Relaxed structures: WMoCuAl5

In WMoCuAl5, one W atom in 4 was replaced by Mn, Nb or Hf. All runs used one cell of 32 atoms, in which the atoms and the lattice relaxed.

Mn substituting for W in WMoCuAl5 (P4/mmm), 1 in 4, spin-polarized, relaxed in PBE (Quantum ESPRESSO):
{"group": "I4/mmm", "cell": {"a": 7.545, "c": 16.455}, "sites": [["Al", "4d", 0, 0.5, 0.25], ["Al", "4e", 0, 0, 0.2517], ["Al", "16n", 0, 0.2487, 0.3827], ["Al", "16n", 0, 0.2506, 0.1191], ["Cu", "8h", 0.2442, 0.2442, 0.5], ["Mn", "2b", 0, 0, 0.5], ["Mo", "8f", 0.25, 0.25, 0.25], ["W", "2a", 0, 0, 0], ["W", "4c", 0, 0.5, 0]]}

Nb substituting for W in WMoCuAl5 (P4/mmm), 1 in 4, relaxed in PBE (Quantum ESPRESSO):
{"group": "I4/mmm", "cell": {"a": 7.555, "c": 16.672}, "sites": [["Al", "4d", 0, 0.5, 0.25], ["Al", "4e", 0, 0, 0.2517], ["Al", "16n", 0, 0.2497, 0.1196], ["Al", "16n", 0, 0.2512, 0.38], ["Cu", "8h", 0.248, 0.248, 0], ["Mo", "8f", 0.25, 0.25, 0.25], ["Nb", "2b", 0, 0, 0.5], ["W", "2a", 0, 0, 0], ["W", "4c", 0, 0.5, 0]]}

Hf substituting for W in WMoCuAl5 (P4/mmm), 1 in 4, relaxed in PBE (Quantum ESPRESSO):
{"group": "I4/mmm", "cell": {"a": 7.572, "c": 16.757}, "sites": [["Al", "4d", 0, 0.5, 0.25], ["Al", "4e", 0, 0, 0.252], ["Al", "16n", 0, 0.2491, 0.1195], ["Al", "16n", 0, 0.2538, 0.3778], ["Cu", "8h", 0.2472, 0.2472, 0], ["Hf", "2b", 0, 0, 0.5], ["Mo", "8f", 0.25, 0.25, 0.25], ["W", "2a", 0, 0, 0], ["W", "4c", 0, 0.5, 0]]}
